Relaxed structures: Sn3Ge3N8

In Sn3Ge3N8, every N atom was replaced by P or As. Each began in the structure of Sn3Ge3N8, and the atoms and the lattice relaxed within its symmetry.

Sn3Ge3N8 (R-3m), relaxed in PBE:
{"group": "R-3m", "cell": {"a": 6.189, "c": 15.116}, "sites": [["Ge", "3a", 0, 0, 0], ["Ge", "6c", 0, 0, 0.3725], ["N", "6c", 0, 0, 0.2469], ["N", "18h", 0.0161, 0.508, 0.7469], ["Sn", "9d", 0, 0.5, 0.5]]}

Sn3Ge3N8 (R-3m), relaxed in r2SCAN+D3(BJ)-ATM:
{"group": "R-3m", "cell": {"a": 6.101, "c": 14.911}, "sites": [["Ge", "3a", 0, 0, 0], ["Ge", "6c", 0, 0, 0.3725], ["N", "6c", 0, 0, 0.2471], ["N", "18h", 0.0152, 0.5076, 0.7467], ["Sn", "9d", 0, 0.5, 0.5]]}

Sn3Ge3As8 (R-3m), unstable to distortion according to a learned potential, relaxed in r2SCAN+D3(BJ)-ATM:
{"group": "R-3m", "cell": {"a": 7.917, "c": 18.716}, "sites": [["As", "6c", 0, 0, 0.246], ["As", "18h", 0.0209, 0.5105, 0.7471], ["Ge", "3a", 0, 0, 0], ["Ge", "6c", 0, 0, 0.3781], ["Sn", "9d", 0, 0.5, 0.5]]}
